Relaxed structures: CaRuO3

In CaRuO3, every Ru atom was replaced by Ti, Os or Ir. Each began in the structure of CaRuO3, and the atoms and the lattice relaxed within its symmetry.

CaRuO3 (I4/mcm), spin-polarized, unstable to distortion according to a learned potential, relaxed in PBE (VASP):
{"group": "I4/mcm", "cell": {"a": 5.435, "c": 7.937}, "sites": [["Ca", "4b", 0, 0.5, 0.25], ["O", "4a", 0, 0, 0.25], ["O", "8h", 0.1811, 0.3189, 0.5], ["Ru", "4c", 0, 0, 0]]}

CaTiO3 (I4/mcm), unstable to distortion according to a learned potential, relaxed in PBE (VASP):
{"group": "I4/mcm", "cell": {"a": 5.413, "c": 7.834}, "sites": [["Ca", "4b", 0, 0.5, 0.25], ["O", "4a", 0, 0, 0.25], ["O", "8h", 0.1914, 0.3086, 0.5], ["Ti", "4c", 0, 0, 0]]}

CaIrO3 (I4/mcm), unstable to distortion according to a learned potential, relaxed in PBE (VASP):
{"group": "I4/mcm", "cell": {"a": 5.564, "c": 7.78}, "sites": [["Ca", "4b", 0, 0.5, 0.25], ["Ir", "4c", 0, 0, 0], ["O", "4a", 0, 0, 0.25], ["O", "8h", 0.1734, 0.3266, 0.5]]}
